Relaxed structures: NaZnSO4F

In NaZnSO4F, one O atom in 16 (site 2 of 2) was replaced by N or P. All runs used one cell of 32 atoms, in which the atoms and the lattice relaxed.

NaZnSO4F (C2/c), relaxed in HSE06:
{"group": "C2/c", "cell": {"a": 6.712, "b": 8.636, "c": 7.16, "beta": 114.1}, "sites": [["F", "4e", 0, 0.084, 0.75], ["Na", "4e", 0, 0.3346, 0.75], ["O", "8f", 0.1022, 0.2225, 0.1437], ["O", "8f", 0.1649, 0.4216, 0.4006], ["S", "4e", 0, 0.3204, 0.25], ["Zn", "4a", 0, 0, 0]]}

NaZnSO4F (C2/c), relaxed in r2SCAN+D3(BJ):
{"group": "C2/c", "cell": {"a": 6.593, "b": 8.593, "c": 7.038, "beta": 114.05}, "sites": [["F", "4e", 0, 0.0864, 0.75], ["Na", "4e", 0, 0.3364, 0.75], ["O", "8f", 0.1088, 0.2215, 0.1453], ["O", "8f", 0.1652, 0.422, 0.4074], ["S", "4e", 0, 0.3201, 0.25], ["Zn", "4a", 0, 0, 0]]}

N substituting for O (site 2 of 2) in NaZnSO4F (C2/c), 1 in 16, spin-polarized, relaxed in HSE06:
32
Lattice="-6.7391 0.0187 0.0122 0.4869 -4.3226 6.5236 0.4627 4.3589 6.5491" pbc="T T T"
F -0.634 -0.709 1.659
N -3.479 -0.671 2.754
Zn -1.597 -0.037 3.225
O -6.22 0.804 3.925
O -1.152 -1.925 4.215
O -4.513 2.471 4.242
Na -5.483 -1.358 4.704
Na -2.062 2.911 4.736
S -2.157 -2.771 4.895
S -5.52 1.616 4.927
F -2.09 0.75 4.951
O -3.141 -1.924 5.603
O 0.261 2.454 5.658
O -1.496 -3.679 5.855
O -4.848 0.707 5.874
Zn 0.415 -4.253 6.509
Zn -2.886 -0.009 6.535
O -0.935 -0.651 7.213
O -4.216 3.717 7.26
O -6.029 -2.37 7.502
O -2.614 1.916 7.499
Na -0.204 1.467 8.05
S -0.279 -1.537 8.19
F -3.642 -0.702 8.177
S -3.613 2.753 8.193
Na -3.829 -2.838 8.35
O -4.633 1.885 8.829
O -1.282 -2.378 8.88
O 0.4 -0.679 9.184
Zn -4.345 0.017 9.838
O -2.378 0.742 10.446
F -5.051 0.812 11.462

N substituting for O (site 2 of 2) in NaZnSO4F (C2/c), 1 in 16, spin-polarized, relaxed in PBEsol:
32
Lattice="-6.6871 0.0168 0.0195 0.4747 -4.3096 6.463 0.4532 4.3614 6.4985" pbc="T T T"
F -0.613 -0.713 1.666
N -3.484 -0.675 2.754
Zn -1.64 -0.051 3.184
O -6.164 0.835 3.867
O -1.124 -1.898 4.173
O -4.435 2.502 4.238
Na -5.446 -1.332 4.65
Na -2.016 2.926 4.683
S -2.149 -2.751 4.849
F -2.057 0.764 4.909
S -5.472 1.636 4.9
O -3.156 -1.897 5.548
O 0.24 2.48 5.629
O -1.497 -3.665 5.833
O -4.814 0.706 5.862
Zn 0.413 -4.24 6.458
Zn -2.875 -0.004 6.474
O -0.933 -0.643 7.12
O -4.197 3.721 7.185
O -5.964 -2.376 7.44
O -2.577 1.908 7.434
Na -0.228 1.461 7.999
S -0.289 -1.541 8.116
F -3.621 -0.704 8.11
S -3.592 2.743 8.138
Na -3.807 -2.838 8.316
O -4.638 1.858 8.746
O -1.317 -2.392 8.793
O 0.376 -0.679 9.139
Zn -4.323 0.024 9.761
O -2.366 0.755 10.326
F -5.028 0.838 11.369

N substituting for O (site 2 of 2) in NaZnSO4F (C2/c), 1 in 16, spin-polarized, relaxed in r2SCAN:
32
Lattice="-6.6441 0.0282 0.0293 0.4695 -4.312 6.4449 0.4333 4.3567 6.4768" pbc="T T T"
F -0.623 -0.718 1.657
N -3.447 -0.661 2.759
Zn -1.569 -0.021 3.204
O -6.167 0.807 3.863
O -1.118 -1.906 4.185
O -4.444 2.467 4.208
Na -5.411 -1.349 4.66
Na -2.041 2.931 4.687
S -2.133 -2.76 4.854
F -2.075 0.779 4.902
S -5.469 1.614 4.882
O -3.133 -1.916 5.559
O 0.215 2.449 5.596
O -1.484 -3.674 5.827
O -4.811 0.69 5.836
Zn 0.437 -4.26 6.451
Zn -2.874 0.011 6.459
O -0.927 -0.635 7.093
O -4.191 3.741 7.17
O -5.924 -2.348 7.433
O -2.585 1.935 7.412
Na -0.26 1.464 7.995
S -0.291 -1.529 8.085
F -3.601 -0.681 8.096
S -3.594 2.765 8.113
Na -3.714 -2.816 8.217
O -4.626 1.885 8.725
O -1.316 -2.377 8.751
O 0.356 -0.67 9.112
Zn -4.323 0.022 9.737
O -2.368 0.753 10.309
F -5.011 0.826 11.346

N substituting for O (site 2 of 2) in NaZnSO4F (C2/c), 1 in 16, spin-polarized, relaxed in r2SCAN+D3(BJ):
32
Lattice="-6.5965 0.0332 0.0315 0.467 -4.292 6.3994 0.4245 4.3515 6.4415" pbc="T T T"
F -0.615 -0.725 1.651
N -3.431 -0.653 2.75
Zn -1.555 -0.012 3.187
O -6.122 0.813 3.83
O -1.098 -1.89 4.168
O -4.404 2.468 4.196
Na -5.374 -1.333 4.635
Na -2.029 2.937 4.666
S -2.117 -2.745 4.826
F -2.064 0.797 4.871
S -5.435 1.617 4.858
O -3.123 -1.904 5.523
O 0.198 2.444 5.564
O -1.479 -3.661 5.802
O -4.789 0.689 5.816
Zn 0.444 -4.246 6.41
Zn -2.859 0.022 6.417
O -0.914 -0.618 7.032
O -4.165 3.752 7.115
O -5.869 -2.324 7.384
O -2.563 1.948 7.361
S -0.289 -1.514 8.027
F -3.57 -0.673 8.05
Na -0.278 1.464 7.966
S -3.576 2.772 8.061
Na -3.678 -2.798 8.162
O -1.317 -2.363 8.683
O -4.609 1.889 8.662
O 0.346 -0.657 9.064
Zn -4.297 0.036 9.677
O -2.348 0.767 10.234
F -4.982 0.848 11.275

P substituting for O (site 2 of 2) in NaZnSO4F (C2/c), 1 in 16, spin-polarized, relaxed in HSE06:
32
Lattice="-7.4951 0.3111 -0.2543 1.0393 -4.5618 6.6408 0.6038 4.208 6.4515" pbc="T T T"
F -0.414 -0.549 1.494
P -3.65 -0.409 3.131
Zn -1.367 0.216 3.113
O -6.952 1.016 3.516
O -5.238 2.663 3.929
O -0.924 -2.227 4.171
S -6.319 1.859 4.564
Na -6.197 -1.174 4.704
Na -2.977 2.723 4.839
S -1.956 -3.007 4.859
F -2.058 0.66 5.06
O 0.172 2.448 5.415
O -5.748 0.994 5.587
O -2.725 -2.149 5.793
Zn -2.323 -0.296 6.708
O -4.194 3.421 6.975
O 1.002 -2.457 7.306
O -2.535 1.715 7.439
Na -4.236 -3.021 7.537
O -0.51 -0.592 7.452
F -3.567 -0.942 8.039
Na 0.611 1.443 7.96
S -3.612 2.545 7.998
S 0.248 -1.592 8.249
O -4.677 1.67 8.577
O -0.688 -2.402 9.042
O 1.159 -0.843 9.109
Zn -4.366 -0.075 9.634
O -2.261 0.523 10.387
F -5.053 0.806 11.3
O -0.707 0.122 12.127
Zn 1.096 -0.212 12.772

P substituting for O (site 2 of 2) in NaZnSO4F (C2/c), 1 in 16, spin-polarized, relaxed in PBEsol:
32
Lattice="-7.0235 0.2447 -0.2074 0.8668 -4.8373 7.0518 0.5498 4.0574 6.5599" pbc="T T T"
F -0.38 -0.657 1.352
Zn -1.312 0.219 2.886
P -3.342 -0.555 3.525
O -6.612 0.858 3.544
O -4.95 2.559 4.041
O -0.972 -2.471 4.577
S -6.113 1.801 4.608
Na -5.897 -1.332 5.146
Na -2.755 2.634 5.12
O -0.179 2.518 5.173
S -2.032 -3.198 5.279
F -2.367 0.494 5.468
O -5.69 1.015 5.772
O -2.967 -2.273 6.004
O -1.46 -4.096 6.365
Zn -2.307 -0.566 7.033
O -3.653 3.025 7.336
O -0.417 -1.11 7.418
O -5.865 -2.658 7.541
Na -3.618 -3.472 8.128
O -2.077 1.27 8.082
Na 0.427 1.149 8.212
S 0.224 -1.979 8.466
F -3.316 -1.308 8.512
S -3.213 2.168 8.466
O -4.373 1.313 8.921
O -0.827 -2.767 9.169
O 0.946 -1.098 9.397
Zn -4.148 -0.431 10.064
O -2.247 -0.032 10.933
F -4.949 0.455 11.631
Zn 0.951 -0.552 13.212

P substituting for O (site 2 of 2) in NaZnSO4F (C2/c), 1 in 16, spin-polarized, relaxed in r2SCAN:
32
Lattice="-7.0923 0.209 -0.2627 0.9234 -4.6462 6.6957 0.6362 4.2006 6.4306" pbc="T T T"
F -0.379 -0.648 1.504
P -3.555 -0.518 3.141
Zn -1.337 0.168 3.085
O -6.598 0.948 3.471
O -4.887 2.595 3.927
O -0.887 -2.275 4.202
S -6.023 1.832 4.53
Na -2.566 2.773 4.772
S -1.935 -3.03 4.907
Na -5.908 -1.25 4.915
F -2.006 0.633 5.064
O 0.029 2.584 5.25
O -5.548 1.01 5.639
O -2.843 -2.113 5.657
O -1.331 -3.943 5.935
Zn -2.264 -0.372 6.665
O -3.782 3.21 6.882
O -5.953 -2.473 7.234
O -0.428 -0.903 7.228
O -2.155 1.521 7.589
Na -3.751 -3.237 7.685
S -3.316 2.361 7.991
F -3.328 -1.1 8.095
Na 0.383 1.316 8.072
S 0.236 -1.766 8.25
O -4.414 1.466 8.471
O -0.776 -2.542 8.998
O 0.994 -0.888 9.147
Zn -4.124 -0.221 9.657
O -2.081 0.326 10.416
F -4.795 0.695 11.259
Zn 1.129 -0.272 12.875
